Relaxed structures: Hf2PSe2

In Hf2PSe2, one Hf atom in 14 was replaced by Zr, Nb or Mo. All runs used one cell of 35 atoms, in which the atoms and the lattice relaxed.

Hf2PSe2 (R-3m), relaxed in r2SCAN+D3(BJ):
{"group": "R-3m", "cell": {"a": 3.695, "c": 27.599}, "sites": [["Hf", "6c", 0, 0, 0.3877], ["P", "3a", 0, 0, 0], ["Se", "6c", 0, 0, 0.2213]]}

Hf2PSe2 (R-3m), relaxed in rVV10:
{"group": "R-3m", "cell": {"a": 3.742, "c": 27.719}, "sites": [["Hf", "6c", 0, 0, 0.3879], ["P", "3a", 0, 0, 0], ["Se", "6c", 0, 0, 0.2202]]}

Hf2PSe2 (R-3m), relaxed in HSE06+D3(BJ):
{"group": "R-3m", "cell": {"a": 3.647, "c": 26.825}, "sites": [["Hf", "6c", 0, 0, 0.3892], ["P", "3a", 0, 0, 0], ["Se", "6c", 0, 0, 0.2178]]}

Zr substituting for Hf in Hf2PSe2 (R-3m), 1 in 14, relaxed in r2SCAN+D3(BJ):
{"group": "R3", "cell": {"a": 9.782, "c": 27.6}, "sites": [["Hf", "3a", 0, 0, 0.7549], ["Hf", "9b", 0.0477, 0.8104, 0.422], ["Hf", "9b", 0.0485, 0.8091, 0.1974], ["Hf", "9b", 0.1419, 0.4286, 0.7549], ["Hf", "9b", 0.1425, 0.4274, 0.5308], ["P", "3a", 0, 0, 0.1429], ["P", "9b", 0.0476, 0.8096, 0.8095], ["P", "9b", 0.1415, 0.4268, 0.1425], ["Se", "3a", 0, 0, 0.3642], ["Se", "3a", 0, 0, 0.9213], ["Se", "9b", 0.0475, 0.8091, 0.0309], ["Se", "9b", 0.0481, 0.8074, 0.5887], ["Se", "9b", 0.1428, 0.4288, 0.9215], ["Se", "9b", 0.1431, 0.4287, 0.3641], ["Zr", "3a", 0, 0, 0.5298]]}

Zr substituting for Hf in Hf2PSe2 (R-3m), 1 in 14, relaxed in rVV10:
{"group": "R3", "cell": {"a": 9.907, "c": 27.735}, "sites": [["Hf", "3a", 0, 0, 0.1833], ["Hf", "9b", 0.0477, 0.8102, 0.8503], ["Hf", "9b", 0.0485, 0.8091, 0.6262], ["Hf", "9b", 0.1422, 0.4286, 0.1833], ["Hf", "9b", 0.1426, 0.4274, 0.9596], ["P", "3a", 0, 0, 0.5715], ["P", "9b", 0.0476, 0.8096, 0.2381], ["P", "9b", 0.1416, 0.4269, 0.5711], ["Se", "3a", 0, 0, 0.351], ["Se", "3a", 0, 0, 0.7916], ["Se", "9b", 0.0476, 0.8093, 0.4584], ["Se", "9b", 0.0481, 0.8078, 0.0183], ["Se", "9b", 0.1428, 0.4288, 0.3511], ["Se", "9b", 0.1431, 0.4287, 0.7916], ["Zr", "3a", 0, 0, 0.9584]]}

Zr substituting for Hf in Hf2PSe2 (R-3m), 1 in 14, relaxed in HSE06+D3(BJ):
{"group": "R3", "cell": {"a": 9.655, "c": 26.851}, "sites": [["Hf", "3a", 0, 0, 0.7535], ["Hf", "9b", 0.0477, 0.8104, 0.4206], ["Hf", "9b", 0.0487, 0.8092, 0.1988], ["Hf", "9b", 0.1417, 0.4286, 0.7535], ["Hf", "9b", 0.1423, 0.4273, 0.5323], ["P", "3a", 0, 0, 0.1429], ["P", "9b", 0.0477, 0.8097, 0.8095], ["P", "9b", 0.1418, 0.4271, 0.1426], ["Se", "3a", 0, 0, 0.3608], ["Se", "3a", 0, 0, 0.9246], ["Se", "9b", 0.0473, 0.8091, 0.0276], ["Se", "9b", 0.0479, 0.8084, 0.5919], ["Se", "9b", 0.1429, 0.4288, 0.9249], ["Se", "9b", 0.1432, 0.4288, 0.3608], ["Zr", "3a", 0, 0, 0.5309]]}

Nb substituting for Hf in Hf2PSe2 (R-3m), 1 in 14, relaxed in r2SCAN+D3(BJ):
{"group": "R3", "cell": {"a": 9.762, "c": 27.575}, "sites": [["Hf", "3a", 0, 0, 0.1026], ["Hf", "9b", 0.0414, 0.238, 0.7686], ["Hf", "9b", 0.0513, 0.2433, 0.9923], ["Hf", "9b", 0.141, 0.7179, 0.3258], ["Hf", "9b", 0.1466, 0.7143, 0.1011], ["Nb", "3a", 0, 0, 0.3345], ["P", "3a", 0, 0, 0.7137], ["P", "9b", 0.0484, 0.2394, 0.3811], ["P", "9b", 0.1427, 0.7143, 0.7139], ["Se", "3a", 0, 0, 0.4933], ["Se", "3a", 0, 0, 0.9363], ["Se", "9b", 0.0475, 0.2377, 0.602], ["Se", "9b", 0.0483, 0.2378, 0.1596], ["Se", "9b", 0.1405, 0.7111, 0.4924], ["Se", "9b", 0.1489, 0.7131, 0.9364]]}

Nb substituting for Hf in Hf2PSe2 (R-3m), 1 in 14, relaxed in rVV10:
{"group": "R3", "cell": {"a": 9.889, "c": 27.706}, "sites": [["Hf", "3a", 0, 0, 0.2455], ["Hf", "9b", 0.0416, 0.2379, 0.9116], ["Hf", "9b", 0.0515, 0.2433, 0.1351], ["Hf", "9b", 0.141, 0.7178, 0.4685], ["Hf", "9b", 0.1464, 0.7142, 0.2441], ["Nb", "3a", 0, 0, 0.4771], ["P", "3a", 0, 0, 0.8565], ["P", "9b", 0.0484, 0.2394, 0.524], ["P", "9b", 0.1428, 0.7144, 0.8568], ["Se", "3a", 0, 0, 0.078], ["Se", "3a", 0, 0, 0.6372], ["Se", "9b", 0.0475, 0.2378, 0.7438], ["Se", "9b", 0.0482, 0.2378, 0.3035], ["Se", "9b", 0.1407, 0.7114, 0.6364], ["Se", "9b", 0.1489, 0.7131, 0.0782]]}

Nb substituting for Hf in Hf2PSe2 (R-3m), 1 in 14, relaxed in HSE06+D3(BJ):
{"group": "R3", "cell": {"a": 9.635, "c": 26.819}, "sites": [["Hf", "3a", 0, 0, 0.1039], ["Hf", "9b", 0.0408, 0.2379, 0.7699], ["Hf", "9b", 0.0515, 0.2436, 0.9909], ["Hf", "9b", 0.141, 0.718, 0.3243], ["Hf", "9b", 0.1464, 0.7144, 0.1025], ["Nb", "3a", 0, 0, 0.3333], ["P", "3a", 0, 0, 0.7136], ["P", "9b", 0.0485, 0.2391, 0.381], ["P", "9b", 0.1428, 0.7145, 0.7139], ["Se", "3a", 0, 0, 0.4966], ["Se", "3a", 0, 0, 0.933], ["Se", "9b", 0.0475, 0.2378, 0.5987], ["Se", "9b", 0.0484, 0.2377, 0.1629], ["Se", "9b", 0.1401, 0.7106, 0.4958], ["Se", "9b", 0.1501, 0.7128, 0.9333]]}

Mo substituting for Hf in Hf2PSe2 (R-3m), 1 in 14, relaxed in r2SCAN+D3(BJ):
{"group": "R3", "cell": {"a": 9.759, "c": 27.528}, "sites": [["Hf", "3a", 0, 0, 0.102], ["Hf", "9b", 0.0428, 0.2391, 0.7687], ["Hf", "9b", 0.0505, 0.2431, 0.9921], ["Hf", "9b", 0.139, 0.7165, 0.3254], ["Hf", "9b", 0.1481, 0.7146, 0.1004], ["Mo", "3a", 0, 0, 0.3386], ["P", "3a", 0, 0, 0.7135], ["P", "9b", 0.0484, 0.2392, 0.3808], ["P", "9b", 0.1426, 0.714, 0.7136], ["Se", "3a", 0, 0, 0.4932], ["Se", "3a", 0, 0, 0.936], ["Se", "9b", 0.0472, 0.237, 0.6016], ["Se", "9b", 0.049, 0.2382, 0.1595], ["Se", "9b", 0.1398, 0.7103, 0.4922], ["Se", "9b", 0.1544, 0.7125, 0.9379]]}

Mo substituting for Hf in Hf2PSe2 (R-3m), 1 in 14, relaxed in rVV10:
{"group": "R3", "cell": {"a": 9.885, "c": 27.66}, "sites": [["Hf", "3a", 0, 0, 0.8164], ["Hf", "9b", 0.0431, 0.2391, 0.4831], ["Hf", "9b", 0.0508, 0.243, 0.7063], ["Hf", "9b", 0.139, 0.7162, 0.0396], ["Hf", "9b", 0.1481, 0.7145, 0.8149], ["Mo", "3a", 0, 0, 0.0524], ["P", "3a", 0, 0, 0.4278], ["P", "9b", 0.0485, 0.2395, 0.095], ["P", "9b", 0.1427, 0.7141, 0.428], ["Se", "3a", 0, 0, 0.2086], ["Se", "3a", 0, 0, 0.6491], ["Se", "9b", 0.0471, 0.2372, 0.3149], ["Se", "9b", 0.049, 0.2382, 0.8748], ["Se", "9b", 0.1399, 0.7106, 0.2076], ["Se", "9b", 0.154, 0.7125, 0.651]]}

Mo substituting for Hf in Hf2PSe2 (R-3m), 1 in 14, relaxed in HSE06+D3(BJ):
{"group": "R3", "cell": {"a": 9.633, "c": 26.781}, "sites": [["Hf", "3a", 0, 0, 0.8966], ["Hf", "9b", 0.048, 0.8146, 0.5649], ["Hf", "9b", 0.05, 0.8057, 0.3427], ["Hf", "9b", 0.1363, 0.4276, 0.8967], ["Hf", "9b", 0.1405, 0.4232, 0.676], ["Mo", "3a", 0, 0, 0.6626], ["P", "3a", 0, 0, 0.2866], ["P", "9b", 0.0475, 0.8094, 0.9531], ["P", "9b", 0.1428, 0.4275, 0.286], ["Se", "3a", 0, 0, 0.0673], ["Se", "3a", 0, 0, 0.5036], ["Se", "9b", 0.043, 0.8058, 0.1712], ["Se", "9b", 0.0455, 0.8225, 0.7317], ["Se", "9b", 0.1434, 0.4297, 0.0684], ["Se", "9b", 0.1442, 0.4285, 0.5039]]}
